Relaxed structures: Sn6Ge12Si29P

A second P atom was put on Si sites at different distances from the first, in P-doped SnGe2Si5. All runs used one cell of 48 atoms, in which the atoms and the lattice relaxed.

Sn6Ge12Si29P (P1), relaxed in r2SCAN:
48
Lattice="-2.3113 -7.9368 6.4981 -6.904 7.9375 0.0115 -4.6062 -7.95 -6.5085" pbc="T T T"
Si -5.76 -5.956 -5.719
Ge -6.912 -3.976 -4.991
Ge -10.355 -1.996 -4.899
Sn -6.897 -11.922 -2.435
Sn -6.902 -7.959 -2.427
Si -10.367 -5.963 -2.404
Si -3.458 -5.968 -2.412
Sn -6.891 -3.962 -2.413
Si -10.372 -1.992 -2.41
Si -3.436 -1.989 -2.388
Sn -6.883 -0.001 -2.416
Si -11.393 -7.961 -1.565
Si -4.498 -7.949 -1.586
Si -11.398 -3.978 -1.579
Si -4.474 -3.981 -1.569
Si -4.473 0.002 -1.562
Si -8.181 -9.942 -1.538
Si -8.18 -5.961 -1.548
Si -8.19 -1.98 -1.549
P -1.274 -1.987 -1.541
Si -8.194 1.973 -1.512
Si -8.066 -9.933 0.793
Si -11.509 -7.946 0.788
Si -4.614 -7.942 0.772
Si -8.071 -5.962 0.785
Si -11.516 -3.979 0.779
Si -4.609 -3.975 0.783
Si -8.063 -1.99 0.778
Si -1.17 -1.986 0.764
Si -4.605 -0.001 0.79
Si -8.064 1.971 0.814
Si -4.596 3.966 0.798
Ge -9.219 -7.947 1.503
Ge -9.23 -3.964 1.494
Ge -2.318 -3.976 1.485
Ge -9.234 -0.025 1.506
Ge -2.312 0.006 1.489
Ge -5.743 -9.93 1.617
Ge -12.663 -5.962 1.619
Ge -5.763 -5.959 1.613
Ge -5.755 -1.988 1.621
Ge -5.751 1.982 1.631
Si -5.785 -5.945 4.089
Sn -9.208 -3.997 4.085
Si -5.752 -1.983 4.101
Sn -9.204 0.026 4.093
Si -6.799 -3.949 4.943
Si -3.611 -5.946 4.962

Sn6Ge12Si29P (P1), relaxed in PBEsol:
48
Lattice="-2.3065 -7.9221 6.4823 -6.8897 7.9229 0.0115 -4.598 -7.9365 -6.4946" pbc="T T T"
Si -5.746 -5.945 -5.706
Ge -6.899 -3.97 -4.982
Ge -10.337 -1.993 -4.89
Sn -6.881 -11.902 -2.432
Sn -6.888 -7.947 -2.423
Si -10.348 -5.953 -2.401
Si -3.453 -5.959 -2.41
Sn -6.874 -3.954 -2.406
Si -10.355 -1.989 -2.41
Si -3.429 -1.986 -2.383
Sn -6.865 0 -2.411
Si -11.368 -7.946 -1.563
Si -4.488 -7.936 -1.584
Si -11.372 -3.972 -1.577
Si -4.461 -3.976 -1.566
Si -4.46 0.002 -1.558
Si -8.167 -9.927 -1.534
Si -8.164 -5.95 -1.546
Si -8.176 -1.975 -1.548
P -1.27 -1.983 -1.539
Si -8.18 1.967 -1.506
Si -8.047 -9.916 0.792
Si -11.488 -7.932 0.785
Si -4.608 -7.928 0.769
Si -8.054 -5.952 0.783
Si -11.495 -3.972 0.775
Si -4.603 -3.969 0.782
Si -8.044 -1.988 0.776
Si -1.167 -1.982 0.76
Si -4.598 -0.001 0.789
Si -8.046 1.965 0.816
Si -4.588 3.958 0.798
Ge -9.2 -7.933 1.495
Ge -9.211 -3.958 1.487
Ge -2.315 -3.97 1.477
Ge -9.216 -0.027 1.5
Ge -2.308 0.007 1.482
Ge -5.731 -9.913 1.614
Ge -12.637 -5.952 1.614
Ge -5.752 -5.949 1.609
Ge -5.743 -1.985 1.617
Ge -5.739 1.979 1.628
Si -5.778 -5.932 4.075
Sn -9.191 -3.99 4.077
Si -5.741 -1.979 4.089
Sn -9.185 0.026 4.085
Si -6.784 -3.94 4.931
Si -3.608 -5.933 4.95

Sn3Ge6Si14P (P1), close pair, relaxed in r2SCAN:
48
Lattice="-2.2055 -7.908 6.5421 -6.8773 7.9074 -0.0933 -4.672 -7.9068 -6.6335" pbc="T T T"
Si -5.791 -5.953 -5.868
Si -9.252 -3.944 -5.854
Ge -6.962 -3.975 -5.135
Ge -10.377 1.977 -5.06
Ge -10.3 -1.98 -4.834
Si -3.54 -1.973 -2.701
Si -10.375 -5.981 -2.564
Sn -6.883 0.026 -2.554
Sn -6.874 -11.863 -2.549
Sn -6.882 -7.939 -2.544
Si -3.473 -5.929 -2.48
Sn -6.907 -3.96 -2.541
Si -10.27 -1.978 -2.416
Si -8.213 -9.903 -1.703
Si -11.457 -7.957 -1.708
Si -8.185 -5.956 -1.671
Si -11.359 -3.977 -1.732
Si -4.494 -3.93 -1.693
P -1.561 -1.975 -1.693
Si -4.48 -0.009 -1.701
Si -8.183 1.994 -1.657
Si -4.494 -7.899 -1.627
Si -8.103 -1.959 -1.595
Si -8.068 -9.898 0.609
Si -11.452 -3.959 0.623
Si -11.451 -7.928 0.681
Si -4.582 -7.889 0.728
Si -8.001 -5.912 0.675
Si -4.489 -3.9 0.695
Si -7.975 -1.961 0.716
Si -4.488 -0.057 0.689
Si -7.977 1.979 0.681
P -0.868 -1.98 0.827
Ge -5.79 -9.883 1.423
Ge -9.152 -7.905 1.395
Ge -9.169 -3.929 1.404
Ge -9.172 0.006 1.413
Ge -2.177 -3.885 1.494
Ge -2.189 -0.084 1.496
Ge -5.678 -5.881 1.563
Ge -5.689 -1.976 1.576
Ge -5.662 1.928 1.564
Sn -9.194 -3.883 3.999
Sn -9.209 -0.056 4.004
Si -5.716 -5.882 4.067
Si -5.702 -1.978 4.052
Si -6.784 -3.902 4.93
Si -3.531 -5.922 4.968

Sn3Ge6Si14P (P1), close pair, relaxed in PBEsol:
48
Lattice="-2.1982 -7.8871 6.5088 -6.8634 7.8882 -0.0939 -4.6723 -7.8953 -6.6165" pbc="T T T"
Si -5.785 -5.933 -5.865
Si -9.248 -3.938 -5.842
Ge -6.961 -3.968 -5.127
Ge -3.503 -5.925 -4.954
Ge -10.314 -1.98 -4.85
Si -3.525 -1.974 -2.657
Sn -6.847 -11.828 -2.572
Sn -6.862 -7.931 -2.558
Si -10.357 -5.968 -2.569
Sn -6.86 0.018 -2.553
Si -3.47 -5.92 -2.477
Sn -6.892 -3.95 -2.54
Si -10.255 -1.976 -2.426
Si -8.198 -9.886 -1.71
Si -11.425 -7.939 -1.712
Si -8.17 -5.948 -1.682
Si -11.332 -3.968 -1.736
Si -4.486 -3.929 -1.684
Si -4.465 -0.008 -1.687
Si -8.174 1.972 -1.651
Si -4.485 -7.887 -1.629
Si -8.093 -1.955 -1.598
P -1.527 -1.979 -1.614
Si -8.048 -9.88 0.599
Si -11.438 -3.954 0.612
Si -11.435 -7.916 0.662
Si -4.581 -7.874 0.719
Si -7.989 -5.904 0.662
Si -4.5 -3.899 0.687
Si -7.963 -1.959 0.709
P -0.915 -1.968 0.74
Si -4.499 -0.05 0.685
Si -7.965 1.964 0.681
Ge -5.774 -9.862 1.425
Ge -9.141 -7.893 1.37
Ge -9.161 -3.921 1.388
Ge -9.168 -0.005 1.406
Ge -2.194 -3.88 1.453
Ge -2.204 -0.068 1.461
Ge -5.678 -5.873 1.551
Ge -5.684 -1.973 1.568
Ge -5.658 1.929 1.557
Si -5.703 -5.867 4.04
Sn -9.16 -3.889 3.987
Si -5.685 -1.972 4.031
Sn -9.172 -0.051 3.999
Si -3.518 -5.892 4.927
Si -6.755 -3.895 4.907

Sn3Ge6Si14P (P1), middle pair, relaxed in r2SCAN:
48
Lattice="-2.2876 -7.9547 6.4948 -6.8812 7.9525 -0.0093 -4.5973 -7.9534 -6.5011" pbc="T T T"
Si -5.74 -5.953 -5.714
Ge -6.891 -3.971 -4.998
Ge -10.32 -1.986 -4.905
Sn -6.879 -11.945 -2.43
Sn -6.885 -7.972 -2.442
Si -10.326 -5.975 -2.418
Si -3.436 -5.976 -2.409
Sn -6.861 -3.976 -2.421
Si -10.33 -1.987 -2.422
Si -3.433 -2.004 -2.38
Sn -6.886 0.007 -2.433
Si -11.337 -7.972 -1.572
Si -4.478 -7.958 -1.593
Si -8.149 -5.971 -1.557
Si -11.35 -3.983 -1.596
Si -4.456 -3.99 -1.555
P -4.45 -0.009 -1.571
Si -8.149 -9.959 -1.545
Si -8.149 -1.995 -1.546
P -1.291 -1.967 -1.526
Si -8.159 1.997 -1.509
Si -8.028 -9.948 0.779
Si -11.457 -7.952 0.783
Si -4.596 -7.95 0.763
Si -8.036 -5.958 0.77
Si -11.473 -3.975 0.765
Si -4.59 -3.986 0.794
Si -8.033 -1.985 0.77
Si -1.158 -1.986 0.767
Si -4.583 -0.004 0.762
Si -8.037 1.978 0.807
Si -4.578 3.981 0.784
Ge -9.156 -7.953 1.479
Ge -9.192 -3.962 1.476
Ge -2.303 -3.977 1.487
Ge -9.2 -0.019 1.487
Ge -2.296 0.009 1.461
Ge -5.722 -9.93 1.618
Ge -12.603 -5.962 1.603
Ge -5.744 -5.977 1.613
Ge -5.733 -1.992 1.596
Ge -5.727 1.99 1.599
Si -5.763 -5.954 4.089
Sn -9.181 -3.984 4.066
Si -5.716 -1.993 4.08
Sn -9.156 0.025 4.077
Si -6.771 -3.953 4.931
Si -3.598 -5.973 4.967

Sn3Ge6Si14P (P1), middle pair, relaxed in PBEsol:
48
Lattice="-2.2815 -7.9424 6.4782 -6.866 7.9405 -0.0099 -4.5874 -7.9411 -6.4852" pbc="T T T"
Si -5.723 -5.94 -5.697
Ge -6.876 -3.964 -4.988
Ge -10.298 -1.982 -4.895
Sn -6.862 -11.929 -2.425
Sn -6.871 -7.962 -2.439
Si -10.305 -5.967 -2.416
Si -3.429 -5.969 -2.406
Sn -6.841 -3.969 -2.414
Si -10.31 -1.984 -2.421
Si -3.427 -1.997 -2.372
Sn -6.866 0.008 -2.427
Si -11.306 -7.961 -1.568
Si -4.468 -7.946 -1.592
Si -8.131 -5.961 -1.556
Si -11.321 -3.977 -1.594
P -4.44 -0.008 -1.568
Si -8.132 -9.946 -1.541
Si -4.441 -3.987 -1.548
Si -8.132 -1.991 -1.544
P -1.287 -1.961 -1.524
Si -8.142 1.993 -1.501
Si -8.006 -9.933 0.779
Si -11.432 -7.939 0.782
Si -4.589 -7.937 0.759
Si -8.016 -5.947 0.768
Si -11.45 -3.968 0.761
Si -4.584 -3.983 0.796
Si -8.013 -1.981 0.769
Si -1.154 -1.983 0.765
Si -4.575 -0.001 0.758
Si -8.017 1.974 0.811
Si -4.57 3.976 0.782
Ge -9.133 -7.94 1.47
Ge -9.172 -3.955 1.468
Ge -2.298 -3.971 1.479
Ge -9.181 -0.02 1.481
Ge -2.289 0.012 1.451
Ge -5.706 -9.915 1.616
Ge -12.572 -5.952 1.598
Ge -5.732 -5.971 1.61
Ge -5.719 -1.988 1.59
Ge -5.712 1.989 1.595
Si -5.758 -5.949 4.079
Sn -9.165 -3.976 4.056
Si -5.704 -1.991 4.065
Sn -9.133 0.027 4.069
Si -6.757 -3.946 4.917
Si -3.593 -5.963 4.955

Sn3Ge6Si14P (P1), far pair, relaxed in r2SCAN:
48
Lattice="-2.2869 -7.9553 6.4874 -6.8918 7.9624 -0.0023 -4.6008 -7.966 -6.5101" pbc="T T T"
Si -5.76 -5.953 -5.738
Ge -6.901 -3.972 -5.001
Ge -10.346 -1.992 -4.909
Sn -6.867 -11.943 -2.446
Sn -6.9 -7.971 -2.439
Si -10.34 -5.975 -2.407
Si -3.455 -5.985 -2.419
Sn -6.873 -3.967 -2.423
Si -10.355 -1.992 -2.426
Si -3.429 -1.992 -2.373
Sn -6.861 0.004 -2.404
Si -11.355 -7.972 -1.575
Si -4.488 -7.969 -1.602
Si -8.158 -5.965 -1.555
Si -11.362 -3.983 -1.6
Si -4.458 -3.995 -1.578
Si -8.174 -1.981 -1.571
Si -8.152 -9.965 -1.546
P -1.269 -1.991 -1.548
Si -4.445 0 -1.545
Si -8.181 1.984 -1.535
Si -8.05 -1.982 0.748
Si -1.17 -2.002 0.743
Si -8.035 -9.945 0.781
Si -11.472 -7.957 0.777
Si -4.609 -7.958 0.759
Si -8.047 -5.967 0.775
Si -11.488 -3.979 0.755
Si -4.582 -3.995 0.769
P -4.574 0.001 0.765
Si -8.049 1.968 0.784
Si -4.579 3.994 0.774
Ge -9.178 -7.957 1.497
Ge -9.2 -3.965 1.468
Ge -2.296 -3.994 1.477
Ge -9.217 -0.02 1.479
Ge -2.287 0.006 1.47
Ge -5.725 -9.948 1.614
Ge -12.63 -5.973 1.595
Ge -5.749 -5.973 1.612
Ge -5.745 -2.019 1.607
Ge -5.744 2.019 1.623
Si -5.755 -5.953 4.094
Sn -9.172 -4 4.057
Si -5.719 -1.971 4.093
Sn -9.165 0.033 4.067
Si -3.581 -5.957 4.943
Si -6.763 -3.946 4.912

Sn3Ge6Si14P (P1), far pair, relaxed in PBEsol:
48
Lattice="-2.2814 -7.944 6.4709 -6.8749 7.948 -0.006 -4.5954 -7.9535 -6.4941" pbc="T T T"
Si -5.75 -5.94 -5.722
Ge -6.89 -3.964 -4.99
Ge -10.331 -1.991 -4.903
Sn -6.852 -11.928 -2.442
Sn -6.888 -7.963 -2.434
Si -10.32 -5.97 -2.407
Si -3.453 -5.979 -2.416
Sn -6.856 -3.96 -2.414
Si -10.338 -1.992 -2.428
Si -3.422 -1.99 -2.366
Sn -6.843 0.002 -2.399
Si -11.329 -7.962 -1.573
Si -4.48 -7.959 -1.6
Si -8.141 -5.957 -1.553
Si -11.334 -3.979 -1.6
Si -4.445 -3.992 -1.574
Si -8.161 -1.978 -1.571
Si -8.138 -9.955 -1.542
P -1.265 -1.988 -1.547
Si -4.434 0.002 -1.538
Si -8.167 1.976 -1.534
Si -11.467 -3.974 0.75
Si -8.03 -1.98 0.745
Si -1.17 -2 0.739
Si -8.016 -9.931 0.782
Si -11.451 -7.949 0.773
Si -4.605 -7.945 0.756
Si -8.03 -5.96 0.772
Si -4.573 -3.991 0.767
P -4.569 0.004 0.766
Si -8.028 1.956 0.781
Si -4.569 3.986 0.768
Ge -9.16 -7.946 1.488
Ge -9.18 -3.961 1.458
Ge -2.288 -3.992 1.469
Ge -9.199 -0.025 1.471
Ge -2.285 0.009 1.463
Ge -5.714 -9.931 1.612
Ge -12.604 -5.968 1.586
Ge -5.74 -5.964 1.608
Ge -5.729 -2.011 1.599
Ge -5.726 2.011 1.613
Sn -9.153 -3.999 4.046
Si -5.748 -5.943 4.08
Si -5.705 -1.968 4.078
Sn -9.143 0.03 4.057
Si -3.577 -5.947 4.93
Si -6.746 -3.938 4.895
